Computed properties of In4Al4As7Sb (Pm)

The starting structure is that of InAs (F-43m), with 1/2 of the In replaced by Al and 1/8 of the As replaced by Sb in one ordered arrangement.

Structure relaxed by PBE in the program VASP. Also run on that structure: the hybrid HSE06@PBE (GPAW). Relaxed separately: the machine-learned potential MACE-MPA-0.

Computing times, on virtual CPUs of a shared server
Method | k-points | One run
PBE (VASP) | 3×6×2 | not given
HSE06@PBE (GPAW) | 2×3×1 | 73 s on 4 CPUs
MACE-MPA-0 | n/a | under 1 s on 1 CPU
One run is the wall time to compute the 16-atom cell from scratch, at fixed geometry with those k-points, plus any analysis of its bands, orbitals and charges, which differs between methods.

Monoclinic, Pm (No. 6), with a = 8.504 Å, b = 4.256 Å, c = 12.006 Å, β = 90.0°
Al 1b (0.004, 1/2, 0.8829), 1b (0.003, 1/2, 0.3701), 1b (0.495, 1/2, 0.3569), 1a (0.244, 0, 0.1264)
As 1a (0.013, 0, 0.9967), 1b (0.235, 1/2, 0.7579), 1a (0.001, 0, 0.4823), 1b (0.243, 1/2, 0.2431), 1b (0.754, 1/2, 0.2582), 1a (0.489, 0, 0.0125), 1b (0.765, 1/2, 0.7626)
In 1a (0.236, 0, 0.6267), 1a (0.758, 0, 0.1270), 1b (0.496, 1/2, 0.8806), 1a (0.765, 0, 0.6280)
Sb 1a (0.499, 0, 0.4884)

At 0 K, MACE-MPA-0 finds no imaginary vibration in a supercell of 32 atoms.

Method | Band gap (eV) | Formation energy (eV/atom) | Volume per atom (Å³) | Bulk modulus (GPa)
PBE | 0.27 | −0.310 | 27.16 | n/a
HSE06@PBE | 0.91 | n/a | n/a | n/a
MACE-MPA-0 | n/a | −0.310 | 26.99 | 60

The PBE gap is so narrow that the bands may be crossed or inverted. mBJ in the program VASP has no result, as it failed a test of convergence. The tight-binding model GFN1-xTB has no result, as it failed a test of convergence.